Relaxed structures: Ga5Al3TeSe7

The amount of Sb in Ga5Al3TeSe7 was varied, by putting it in place of one Se atom (site 4 of 7) in cells of 64 and 16 atoms. In each cell the atoms and the lattice relaxed.

Ga5Al3TeSe7 (P3m1), relaxed in LDA (VASP):
{"group": "P3m1", "cell": {"a": 3.756, "c": 31.868}, "sites": [["Al", "1b", "1/3", "2/3", 0.0405], ["Al", "1b", "1/3", "2/3", 0.5446], ["Al", "1b", "1/3", "2/3", 0.9602], ["Ga", "1a", 0, 0, 0.2097], ["Ga", "1a", 0, 0, 0.2852], ["Ga", "1b", "1/3", "2/3", 0.4677], ["Ga", "1c", "2/3", "1/3", 0.7141], ["Ga", "1c", "2/3", "1/3", 0.7896], ["Se", "1a", 0, 0, 0.5802], ["Se", "1b", "1/3", "2/3", 0.1737], ["Se", "1b", "1/3", "2/3", 0.3213], ["Se", "1b", "1/3", "2/3", 0.6781], ["Se", "1b", "1/3", "2/3", 0.8256], ["Se", "1c", "2/3", "1/3", 0.0764], ["Se", "1c", "2/3", "1/3", 0.9243], ["Te", "1a", 0, 0, 0.4239]]}

Ga5Al3TeSe7 (P3m1), relaxed in HSE06+D3(BJ) (our DFT code):
{"group": "P3m1", "cell": {"a": 3.762, "c": 31.757}, "sites": [["Al", "1b", "1/3", "2/3", 0.0406], ["Al", "1b", "1/3", "2/3", 0.5447], ["Al", "1b", "1/3", "2/3", 0.9602], ["Ga", "1a", 0, 0, 0.2096], ["Ga", "1a", 0, 0, 0.2861], ["Ga", "1b", "1/3", "2/3", 0.4673], ["Ga", "1c", "2/3", "1/3", 0.7135], ["Ga", "1c", "2/3", "1/3", 0.79], ["Se", "1a", 0, 0, 0.5797], ["Se", "1b", "1/3", "2/3", 0.1737], ["Se", "1b", "1/3", "2/3", 0.322], ["Se", "1b", "1/3", "2/3", 0.6776], ["Se", "1b", "1/3", "2/3", 0.8259], ["Se", "1c", "2/3", "1/3", 0.0758], ["Se", "1c", "2/3", "1/3", 0.9249], ["Te", "1a", 0, 0, 0.4234]]}

Sb substituting for Se (site 4 of 7) in Ga5Al3TeSe7 (P3m1), 3.57% Sb, spin-polarized, relaxed in r2SCAN+D3(BJ) (our DFT code):
{"group": "P3m1", "cell": {"a": 7.628, "c": 32.3}, "sites": [["Al", "1a", 0, 0, 0.0409], ["Al", "1a", 0, 0, 0.5432], ["Al", "1a", 0, 0, 0.9614], ["Al", "3d", 0.0001, 0.5, 0.0408], ["Al", "3d", 0.0001, 0.5001, 0.9613], ["Al", "3d", 0.0004, 0.5002, 0.5434], ["Ga", "1a", 0, 0, 0.4668], ["Ga", "1b", "1/3", "2/3", 0.2097], ["Ga", "1b", "1/3", "2/3", 0.285], ["Ga", "1c", "2/3", "1/3", 0.7143], ["Ga", "1c", "2/3", "1/3", 0.7896], ["Ga", "3d", 0.0012, 0.5006, 0.467], ["Ga", "3d", 0.1667, 0.3333, 0.7143], ["Ga", "3d", "1/6", 0.3333, 0.7896], ["Ga", "3d", 0.3288, 0.1644, 0.2859], ["Ga", "3d", 0.3335, 0.1668, 0.2103], ["Sb", "1a", 0, 0, 0.3281], ["Se", "1a", 0, 0, 0.1753], ["Se", "1a", 0, 0, 0.6793], ["Se", "1a", 0, 0, 0.8244], ["Se", "1b", "1/3", "2/3", 0.5775], ["Se", "1c", "2/3", "1/3", 0.0748], ["Se", "1c", "2/3", "1/3", 0.927], ["Se", "3d", 0, 0.5, 0.8244], ["Se", "3d", 0.1666, 0.3333, 0.927], ["Se", "3d", 0.1667, 0.3334, 0.0749], ["Se", "3d", 0.3333, 0.1666, 0.5772], ["Se", "3d", 0.5, 0, 0.6793], ["Se", "3d", 0.5001, 0.0002, 0.1751], ["Se", "3d", 0.5008, 0.0017, 0.3182], ["Te", "1b", "1/3", "2/3", 0.4239], ["Te", "3d", 0.3341, 0.167, 0.4243]]}

Sb substituting for Se (site 4 of 7) in Ga5Al3TeSe7 (P3m1), 3.57% Sb, spin-polarized, relaxed in rVV10 (our DFT code):
{"group": "P3m1", "cell": {"a": 7.795, "c": 32.226}, "sites": [["Al", "1a", 0, 0, 0.0409], ["Al", "1a", 0, 0, 0.5448], ["Al", "1a", 0, 0, 0.9608], ["Al", "3d", 0, 0.5, 0.0409], ["Al", "3d", 0.0006, 0.5003, 0.5451], ["Al", "3d", 0.5, 0, 0.9608], ["Ga", "1a", 0, 0, 0.4672], ["Ga", "1b", "1/3", "2/3", 0.2076], ["Ga", "1b", "1/3", "2/3", 0.2848], ["Ga", "1c", "2/3", "1/3", 0.7137], ["Ga", "1c", "2/3", "1/3", 0.7907], ["Ga", "3d", 0.0017, 0.5009, 0.4674], ["Ga", "3d", 0.1667, 0.3333, 0.7137], ["Ga", "3d", 0.1667, 0.3333, 0.7907], ["Ga", "3d", 0.3255, 0.1628, 0.2859], ["Ga", "3d", 0.3337, 0.1668, 0.2085], ["Sb", "1a", 0, 0, 0.3298], ["Se", "1a", 0, 0, 0.1725], ["Se", "1a", 0, 0, 0.6779], ["Se", "1a", 0, 0, 0.8264], ["Se", "1b", "1/3", "2/3", 0.5798], ["Se", "1c", "2/3", "1/3", 0.0753], ["Se", "1c", "2/3", "1/3", 0.9259], ["Se", "3d", 0, 0.5, 0.8264], ["Se", "3d", 0.1666, 0.3333, 0.926], ["Se", "3d", 0.1667, 0.3334, 0.0754], ["Se", "3d", 0.3333, 0.1666, 0.5794], ["Se", "3d", 0.5, 0, 0.6779], ["Se", "3d", 0.5001, 0.0001, 0.1722], ["Se", "3d", 0.5009, 0.0018, 0.3188], ["Te", "1b", "1/3", "2/3", 0.4232], ["Te", "3d", 0.3345, 0.1673, 0.4239]]}

Sb substituting for Se (site 4 of 7) in Ga5Al3TeSe7 (P3m1), 3.57% Sb, spin-polarized, relaxed in r2SCAN+D3(BJ)-ATM (our DFT code):
{"group": "P3m1", "cell": {"a": 7.637, "c": 32.45}, "sites": [["Al", "1a", 0, 0, 0.0407], ["Al", "1a", 0, 0, 0.5428], ["Al", "1a", 0, 0, 0.9615], ["Al", "3d", 0.0001, 0.5, 0.9615], ["Al", "3d", 0.0001, 0.5, 0.0408], ["Al", "3d", 0.0003, 0.5002, 0.543], ["Ga", "1a", 0, 0, 0.4668], ["Ga", "1b", "1/3", "2/3", 0.2099], ["Ga", "1b", "1/3", "2/3", 0.285], ["Ga", "1c", "2/3", "1/3", 0.7144], ["Ga", "1c", "2/3", "1/3", 0.7894], ["Ga", "3d", 0.0011, 0.5005, 0.4669], ["Ga", "3d", 0.1667, 0.3333, 0.7144], ["Ga", "3d", 0.1667, 0.3333, 0.7894], ["Ga", "3d", 0.329, 0.1645, 0.286], ["Ga", "3d", 0.3335, 0.1667, 0.2106], ["Sb", "1a", 0, 0, 0.3278], ["Se", "1a", 0, 0, 0.1758], ["Se", "1a", 0, 0, 0.6796], ["Se", "1a", 0, 0, 0.824], ["Se", "1b", "1/3", "2/3", 0.5769], ["Se", "1c", "2/3", "1/3", 0.0746], ["Se", "1c", "2/3", "1/3", 0.9274], ["Se", "3d", 0, 0.5, 0.824], ["Se", "3d", 0.1666, 0.3333, 0.0746], ["Se", "3d", 0.1667, 0.3334, 0.9274], ["Se", "3d", 0.3333, 0.1666, 0.5767], ["Se", "3d", 0.5, 0, 0.6797], ["Se", "3d", 0.5001, 0.0002, 0.1756], ["Se", "3d", 0.5008, 0.0016, 0.318], ["Te", "1b", "1/3", "2/3", 0.4241], ["Te", "3d", 0.3339, 0.1669, 0.4245]]}

Sb substituting for Se (site 4 of 7) in Ga5Al3TeSe7 (P3m1), 14.3% Sb, relaxed in r2SCAN+D3(BJ) (our DFT code):
16
Lattice="1.8906 -3.2746 0 1.8906 3.2746 0 0 0 33.305" pbc="T T T"
Al 0 0 1.181
Se 1.891 1.092 2.299
Se 0 0 5.615
Ga 1.891 -1.092 6.763
Ga 1.891 -1.092 9.191
Sb 0 0 10.822
Te 1.891 -1.092 14.429
Ga 0 0 15.835
Al 0 0 18.302
Se 1.891 -1.092 19.413
Se 0 0 22.737
Ga 1.891 1.092 23.881
Ga 1.891 1.092 26.313
Se 0 0 27.452
Se 1.891 1.092 30.79
Al 0 0 31.916

Sb substituting for Se (site 4 of 7) in Ga5Al3TeSe7 (P3m1), 14.3% Sb, relaxed in rVV10 (our DFT code):
16
Lattice="1.9324 -3.3471 0 1.9324 3.3471 0 0 0 33.1738" pbc="T T T"
Al 0 0 1.192
Se 1.932 1.116 2.323
Se 0 0 5.523
Ga 1.932 -1.116 6.701
Ga 1.932 -1.116 9.183
Sb 0 0 10.86
Te 1.932 -1.116 14.324
Ga 0 0 15.752
Al 0 0 18.252
Se 1.932 -1.116 19.377
Se 0 0 22.583
Ga 1.932 1.116 23.755
Ga 1.932 1.116 26.234
Se 0 0 27.401
Se 1.932 1.116 30.644
Al 0 0 31.783

Sb substituting for Se (site 4 of 7) in Ga5Al3TeSe7 (P3m1), 14.3% Sb, relaxed in LDA (VASP):
16
Lattice="1.8705 -3.2399 0 1.8705 3.2399 0 0 0 32.4706" pbc="T T T"
Al 0 0 1.2
Se 1.871 1.08 2.346
Se 0 0 5.454
Ga 1.871 -1.08 6.613
Ga 1.871 -1.08 9.02
Sb 0 0 10.655
Te 1.871 -1.08 13.949
Ga 0 0 15.375
Al 0 0 17.826
Se 1.871 -1.08 18.965
Se 0 0 22.088
Ga 1.871 1.08 23.244
Ga 1.871 1.08 25.65
Se 0 0 26.801
Se 1.871 1.08 29.956
Al 0 0 31.109

Sb substituting for Se (site 4 of 7) in Ga5Al3TeSe7 (P3m1), 14.3% Sb, relaxed in r2SCAN+D3(BJ)-ATM (our DFT code):
16
Lattice="1.8926 -3.2781 0 1.8926 3.2781 0 0 0 33.4735" pbc="T T T"
Al 0 0 1.183
Se 1.893 1.093 2.301
Se 0 0 5.661
Ga 1.893 -1.093 6.808
Ga 1.893 -1.093 9.238
Sb 0 0 10.87
Te 1.893 -1.093 14.51
Ga 0 0 15.914
Al 0 0 18.383
Se 1.893 -1.093 19.493
Se 0 0 22.862
Ga 1.893 1.093 24.006
Ga 1.893 1.093 26.439
Se 0 0 27.578
Se 1.893 1.093 30.96
Al 0 0 32.085
